Zn3CdPb4As6Sb2 (P1)

This crystal was modelled from Cd2Sn2As3Sb (C2) by replacing 75% of the Cd by Zn in an ordered pattern, then replacing Sn by Pb.

Method
We optimised the atoms and lattice with plane-wave r2SCAN in VASP. For comparison we relaxed it with PBEsol (VASP).

Computing times, on virtual CPUs of a shared AMD EPYC server
Method | k-points | One run
r2SCAN (VASP) | 4×4×3 | not given
r2SCAN (GPAW) | 4×4×3 | 35 min on 8 CPUs
PBEsol (VASP) | 4×4×3 | not given
SCAN+rVV10 (VASP) | 4×4×3 | not given
One run is the wall time to compute the 16-atom cell from scratch, at fixed geometry with those k-points, plus any analysis of its bands, orbitals and charges, which differs between methods.

Structure
Triclinic, P1 (No. 1), with a = 7.547 Å, b = 7.557 Å, c = 8.665 Å, α = 90.0°, β = 90.2°, γ = 110.0°
As (0.659, 0.648, 0.138), (0.151, 0.151, 0.652), (0.119, 0.612, 0.897), (0.621, 0.136, 0.400), (0.648, 0.145, 0.867), (0.129, 0.645, 0.365)
Cd (0.501, 0.768, 0.367)
Zn (0.001, 0.262, 0.868), (0.498, 0.234, 0.639), (0.003, 0.735, 0.126)
Pb (0.506, 0.759, 0.890), (0.006, 0.261, 0.392), (0.518, 0.266, 0.130), (0.017, 0.764, 0.636)
Sb (0.612, 0.603, 0.620), (0.109, 0.109, 0.111)

Zn has 3 As at 2.45 to 2.50 and 1 Sb at 2.63 to 2.66 Å; Cd has 3 As at 2.63 to 2.64 and 1 Sb at 2.79 Å.

Properties
Method | Formation energy (eV/atom) | Volume per atom (Å³)
r2SCAN | −0.074 | 29.03
PBEsol | 0.061 | 28.60

It has no band gap in r2SCAN. The machine-learned potential SevenNet-0 has no result, as it relaxes the crystal to another structure.